Computed properties of Ti3Co (Imm2)

The starting structure is a calculated one from the Alexandria database (agm001281710).

The geometry is from PBEsol (our DFT code, 420 eV cutoff) under symmetry constraints. Single-point runs followed with the hybrid HSE06 (our DFT code).

Computing times, on virtual CPUs of a shared AMD EPYC server
Method | k-points | One run
PBEsol (our DFT code) | 13×13×13 | 61 s on 1 CPU
r2SCAN (VASP) | 13×13×13 | not given
r2SCAN-L (VASP) | 13×13×13 | not given
HSE06 (our DFT code) | 12×12×12 | 58 s on 8 CPUs
One run is the wall time to compute the 4-atom cell from scratch, at fixed geometry with those k-points, plus any analysis of its bands, orbitals and charges, which differs between methods.

The properties listed below are for a state with no moment on Co. The Fermi velocity is from interpolated bands, which at times puts it 10 to 20% too low. HSE06 tends to make a metal's bands too wide and its moments too large, so a GGA is often nearer to measurement. The density of states is a broadened average over interpolated bands, and can be 20% or more from the value at the Fermi level itself.

The crystal is orthorhombic (Imm2). Its primitive cell in POSCAR format:
Ti3Co
1.0
-2.8542 0 0
0 0 -4.752
1.4271 -4.3772 -2.376
Ti Co
3 1
Direct
0 0.0001 0
0.2075 0.2261 0.415
0.7925 0.641 0.585
0.5 0.5957 0

Property | PBEsol | HSE06
Formation energy (eV/atom) | −0.181 | n/a
Volume per atom (Å³) | 14.84 | n/a
Bulk modulus (GPa) | 131 | n/a
Density of states at E_F (states/eV per atom) | 1.16 | 0.72
Shear modulus (GPa) | 33 | n/a
Debye temperature from elasticity (K) | 331 | n/a
Highest phonon at Γ (cm⁻¹) | 256 | n/a
Mean Fermi velocity (10⁵ m/s) | 1.8 | 2.1

It has no band gap in PBEsol, and the states at the Fermi level are mainly Ti d. It has none in HSE06 either. The force field EAM has no result, as it relaxes the parent to another structure.

At 0 K, PBEsol finds no imaginary vibration at the zone centre. The machine-learned potential SevenNet-0 relaxes the crystal into a higher symmetry, or very nearly so.